Relaxed structures: Sc3Hf4Zr4

One point defect at a time was put into Sc3Hf4Zr4: Sc vacancy (next to 5 Hf, 2 Sc and 5 Zr); Hf vacancy (next to 2 Hf, 5 Sc and 5 Zr); Hf vacancy (next to 6 Hf, 1 Sc and 5 Zr). The perfect cell has 44 atoms. Its lattice was held, and the atoms relaxed.

Sc3Hf4Zr4 (P-1), relaxed in r2SCAN:
{"group": "P-1", "cell": {"a": 3.202, "b": 4.505, "c": 17.923, "alpha": 97.22, "beta": 95.12, "gamma": 90.0}, "sites": [["Hf", "2i", 0.0898, 0.0898, 0.1799], ["Hf", "2i", 0.2718, 0.2719, 0.5436], ["Sc", "1a", 0, 0, 0], ["Sc", "2i", 0.3636, 0.3632, 0.7266], ["Zr", "2i", 0.184, 0.1847, 0.3692], ["Zr", "2i", 0.4521, 0.4516, 0.9033]]}

Sc3Hf4Zr4 (P-1), relaxed in PBEsol:
{"group": "P-1", "cell": {"a": 3.152, "b": 4.438, "c": 17.632, "alpha": 97.23, "beta": 95.13, "gamma": 90.0}, "sites": [["Hf", "2i", 0.09, 0.0903, 0.1804], ["Hf", "2i", 0.272, 0.272, 0.5442], ["Sc", "1a", 0, 0, 0], ["Sc", "2i", 0.3632, 0.3632, 0.7265], ["Zr", "2i", 0.1849, 0.184, 0.3681], ["Zr", "2i", 0.452, 0.4523, 0.9047]]}

A neutral Sc vacancy (next to 5 Hf, 2 Sc and 5 Zr) in Sc3Hf4Zr4 (P-1), 44-atom cell, relaxed in r2SCAN:
43
Lattice="6.4032 4.5055 0 6.4032 -4.5055 0 -1.6008 -2.2527 -17.7088" pbc="T T T"
Zr 3.201 -4.505 -16.079
Zr 6.401 -4.505 -15.991
Zr 3.202 -0.001 -15.995
Zr 6.409 -0.001 -15.993
Hf 8.008 -2.258 -14.524
Hf 1.601 -2.247 -14.523
Hf 4.801 -2.247 -14.537
Hf 4.801 2.247 -14.524
Sc 3.201 -4.506 -12.88
Sc 6.407 -4.506 -12.865
Sc 3.201 0 -12.869
Sc 6.402 0 -12.866
Zr 1.594 -2.259 -11.177
Zr 4.806 -2.257 -11.152
Zr 8.01 -2.248 -11.178
Zr 4.805 2.256 -11.157
Hf 6.398 -4.492 -9.593
Hf 3.207 -0.015 -9.593
Hf 6.399 -0.014 -9.592
Hf 9.608 0.015 -9.602
Hf 1.582 -2.253 -8.079
Hf 4.802 -2.254 -8.092
Hf 8.024 -2.254 -8.081
Hf 4.802 2.253 -8.05
Zr 6.446 -4.555 -6.521
Zr 9.561 -0.049 -6.525
Zr 3.159 0.05 -6.523
Zr 6.445 0.051 -6.521
Sc 7.943 -2.253 -4.842
Sc 4.802 2.253 -4.834
Sc 8.065 2.253 -4.839
Hf 6.439 -4.549 -3.191
Hf 3.164 0.044 -3.191
Hf 6.44 0.044 -3.191
Hf 9.567 -0.044 -3.191
Zr 4.8 -2.253 -1.714
Zr 8.01 -2.253 -1.712
Zr 4.801 2.254 -1.733
Zr 7.996 2.253 -1.71
Sc 6.393 -4.489 -0.026
Sc 3.212 -0.014 -0.025
Sc 6.393 -0.016 -0.027
Sc 9.614 0.015 -0.025

A neutral Sc vacancy (next to 5 Hf, 2 Sc and 5 Zr) in Sc3Hf4Zr4 (P-1), 44-atom cell, relaxed in PBEsol:
43
Lattice="6.3035 4.4375 0 6.3035 -4.4375 0 -1.5759 -2.2188 -17.4204" pbc="T T T"
Zr 3.152 -4.435 -15.814
Zr 6.304 -4.435 -15.754
Zr 3.153 -0.003 -15.757
Zr 6.306 -0.002 -15.756
Hf 1.579 -2.215 -14.281
Hf 4.722 -2.216 -14.288
Hf 7.888 -2.222 -14.281
Hf 4.722 2.216 -14.277
Sc 3.153 -4.436 -12.666
Sc 6.306 -4.437 -12.656
Sc 3.153 -0.001 -12.656
Sc 6.299 -0.002 -12.657
Zr 1.566 -2.223 -11.007
Zr 4.731 -2.221 -10.987
Zr 7.89 -2.216 -11.007
Zr 4.729 2.221 -10.999
Hf 6.299 -4.426 -9.454
Hf 3.156 -0.014 -9.454
Hf 6.3 -0.013 -9.455
Hf 9.459 0.014 -9.46
Hf 1.56 -2.219 -7.932
Hf 4.728 -2.22 -7.923
Hf 7.897 -2.22 -7.934
Hf 4.727 2.218 -7.921
Zr 6.327 -4.474 -6.4
Zr 3.126 0.037 -6.4
Zr 6.327 0.037 -6.4
Zr 9.43 -0.037 -6.402
Sc 7.804 -2.218 -4.764
Sc 4.727 2.219 -4.759
Sc 7.956 2.218 -4.761
Hf 6.327 -4.472 -3.146
Hf 3.126 0.036 -3.146
Hf 6.328 0.036 -3.147
Hf 9.43 -0.036 -3.146
Zr 4.726 -2.219 -1.695
Zr 7.885 -2.219 -1.666
Zr 4.727 2.22 -1.682
Zr 7.869 2.22 -1.664
Sc 6.295 -4.423 -0.021
Sc 3.16 -0.013 -0.023
Sc 6.295 -0.014 -0.023
Sc 9.463 0.014 -0.022

A neutral Hf vacancy (next to 2 Hf, 5 Sc and 5 Zr) in Sc3Hf4Zr4 (P-1), 44-atom cell, relaxed in r2SCAN:
43
Lattice="6.4032 4.5055 0 6.4032 -4.5055 0 -1.6008 -2.2527 -17.7088" pbc="T T T"
Sc 4.804 -2.253 -17.667
Sc 4.803 2.254 -17.686
Zr 3.135 -4.576 -16.068
Zr 6.474 -4.576 -16.07
Zr 3.134 0.071 -16.072
Zr 6.473 0.072 -16.071
Hf 1.502 -2.253 -14.524
Hf 8.103 -2.253 -14.528
Hf 4.804 2.253 -14.468
Sc 3.179 -4.495 -12.88
Sc 6.424 -4.494 -12.881
Sc 3.18 -0.013 -12.883
Sc 6.424 -0.013 -12.883
Zr 4.802 2.252 -11.265
Zr 1.568 -2.254 -11.201
Zr 8.035 -2.254 -11.198
Zr 4.802 -2.253 -11.11
Hf 6.397 -4.48 -9.646
Hf 3.206 -0.026 -9.646
Hf 6.397 -0.025 -9.644
Hf 9.611 0.026 -9.645
Hf 1.604 -2.255 -8.084
Hf 4.804 -2.252 -8.073
Hf 7.998 -2.252 -8.084
Hf 4.803 2.25 -8.104
Zr 6.408 -4.522 -6.517
Zr 3.197 0.016 -6.52
Zr 6.406 0.016 -6.525
Zr 9.601 -0.015 -6.519
Sc 4.805 -2.249 -4.81
Sc 7.999 -2.248 -4.828
Sc 4.804 2.249 -4.83
Sc 8.004 2.249 -4.828
Hf 6.404 -4.505 -3.182
Hf 3.206 0.001 -3.195
Hf 9.598 -0.001 -3.196
Hf 6.404 0 -3.14
Zr 4.797 -2.255 -1.646
Zr 8.009 -2.255 -1.647
Zr 4.798 2.256 -1.644
Zr 8.009 2.256 -1.648
Sc 3.188 0 -0.009
Sc 9.619 0.001 -0.01

A neutral Hf vacancy (next to 2 Hf, 5 Sc and 5 Zr) in Sc3Hf4Zr4 (P-1), 44-atom cell, relaxed in PBEsol:
43
Lattice="6.3035 4.4375 0 6.3035 -4.4375 0 -1.5759 -2.2188 -17.4204" pbc="T T T"
Sc -1.576 -2.218 -17.411
Sc 4.729 -2.219 -17.353
Zr 3.099 -4.496 -15.811
Zr 6.36 -4.495 -15.812
Zr 3.1 0.059 -15.814
Zr 6.358 0.059 -15.812
Hf 1.498 -2.219 -14.287
Hf 7.957 -2.218 -14.291
Hf 4.728 2.219 -14.245
Sc 3.135 -4.416 -12.672
Sc 6.317 -4.415 -12.672
Sc 3.136 -0.023 -12.674
Sc 6.317 -0.023 -12.674
Zr 4.728 2.219 -11.086
Zr 1.539 -2.22 -11.033
Zr 7.914 -2.219 -11.032
Zr 4.73 -2.219 -10.934
Hf 6.299 -4.423 -9.495
Hf 3.156 -0.016 -9.5
Hf 6.298 -0.014 -9.496
Hf 9.459 0.017 -9.499
Hf 4.728 2.217 -7.958
Hf 1.579 -2.219 -7.944
Hf 4.73 -2.218 -7.923
Hf 7.874 -2.218 -7.946
Zr 6.303 -4.451 -6.393
Zr 3.149 0.014 -6.402
Zr 6.302 0.013 -6.403
Zr 9.457 -0.013 -6.401
Sc 7.874 -2.214 -4.754
Sc 4.731 2.214 -4.755
Sc 7.878 2.214 -4.753
Sc 4.731 -2.214 -4.735
Hf 6.304 -4.437 -3.142
Hf 3.153 0 -3.144
Hf 6.305 -0.001 -3.091
Hf 9.453 0 -3.146
Zr 4.723 -2.217 -1.611
Zr 7.885 -2.218 -1.615
Zr 4.723 2.218 -1.611
Zr 7.882 2.219 -1.615
Sc 3.136 0 -0.008
Sc 9.472 0 -0.01

A neutral Hf vacancy (next to 6 Hf, 1 Sc and 5 Zr) in Sc3Hf4Zr4 (P-1), 44-atom cell, relaxed in r2SCAN:
43
Lattice="6.4032 4.5055 0 6.4032 -4.5055 0 -1.6008 -2.2527 -17.7088" pbc="T T T"
Zr 3.206 -4.513 -16.006
Zr 6.404 -4.515 -16.016
Zr 3.205 0.009 -16.017
Zr 6.4 0.01 -16.017
Hf 1.604 -2.254 -14.544
Hf 8.006 -2.25 -14.543
Hf 4.802 2.254 -14.55
Hf 4.803 -2.254 -14.422
Sc 3.215 -4.482 -12.844
Sc 6.392 -4.483 -12.846
Sc 3.215 -0.022 -12.846
Sc 6.393 -0.022 -12.846
Zr 4.804 -2.251 -11.203
Zr 8.045 -2.255 -11.163
Zr 1.562 -2.25 -11.162
Zr 4.803 2.252 -11.119
Hf 6.45 -4.523 -9.621
Hf 3.155 0.017 -9.621
Hf 6.452 0.019 -9.622
Hf 9.557 -0.017 -9.62
Hf 1.55 -2.253 -8.066
Hf 8.053 -2.252 -8.067
Hf 4.801 2.252 -8.102
Zr 6.475 -4.565 -6.493
Zr 9.531 -0.059 -6.496
Zr 3.127 0.058 -6.496
Zr 6.474 0.059 -6.498
Sc 4.801 -2.252 -4.866
Sc 4.801 2.252 -4.861
Sc 8.03 -2.252 -4.839
Sc 7.975 2.252 -4.838
Hf 6.405 -4.506 -3.237
Hf 3.196 -0.001 -3.237
Hf 6.407 0 -3.225
Hf 9.602 0 -3.236
Zr 4.802 -2.246 -1.751
Zr 8.001 -2.246 -1.699
Zr 4.803 2.246 -1.72
Zr 8.003 2.244 -1.699
Sc 6.403 -4.501 -0.017
Sc 3.196 -0.004 -0.017
Sc 6.403 -0.005 -0.005
Sc 9.61 0.004 -0.018

A neutral Hf vacancy (next to 6 Hf, 1 Sc and 5 Zr) in Sc3Hf4Zr4 (P-1), 44-atom cell, relaxed in PBEsol:
43
Lattice="6.3035 4.4375 0 6.3035 -4.4375 0 -1.5759 -2.2188 -17.4204" pbc="T T T"
Zr 3.159 -4.444 -15.765
Zr 6.303 -4.446 -15.769
Zr 3.159 0.007 -15.777
Zr 6.294 0.008 -15.77
Hf 1.577 -2.221 -14.286
Hf 7.88 -2.217 -14.284
Hf 4.728 2.22 -14.302
Hf 4.729 -2.22 -14.208
Sc 3.161 -4.421 -12.636
Sc 6.297 -4.421 -12.635
Sc 3.16 -0.016 -12.639
Sc 6.296 -0.016 -12.636
Zr 1.543 -2.218 -10.997
Zr 4.728 -2.218 -11.024
Zr 7.916 -2.22 -10.999
Zr 4.729 2.217 -10.959
Hf 6.33 -4.431 -9.467
Hf 3.126 -0.008 -9.467
Hf 6.331 -0.006 -9.467
Hf 9.429 0.007 -9.466
Hf 4.727 2.218 -7.961
Hf 1.551 -2.219 -7.931
Hf 7.904 -2.219 -7.933
Zr 6.356 -4.487 -6.387
Zr 3.094 0.048 -6.387
Zr 9.399 -0.048 -6.388
Zr 6.357 0.05 -6.388
Sc 4.727 -2.218 -4.8
Sc 7.908 -2.218 -4.763
Sc 4.727 2.218 -4.77
Sc 7.849 2.219 -4.762
Hf 6.307 -4.432 -3.182
Hf 3.146 -0.005 -3.18
Hf 6.308 -0.005 -3.174
Hf 9.452 0.005 -3.18
Zr 4.726 -2.214 -1.701
Zr 7.881 -2.212 -1.659
Zr 4.727 2.214 -1.667
Zr 7.876 2.212 -1.658
Sc 6.302 -4.433 -0.017
Sc 3.148 -0.004 -0.012
Sc 6.302 -0.004 -0.008
Sc 9.462 0.004 -0.011
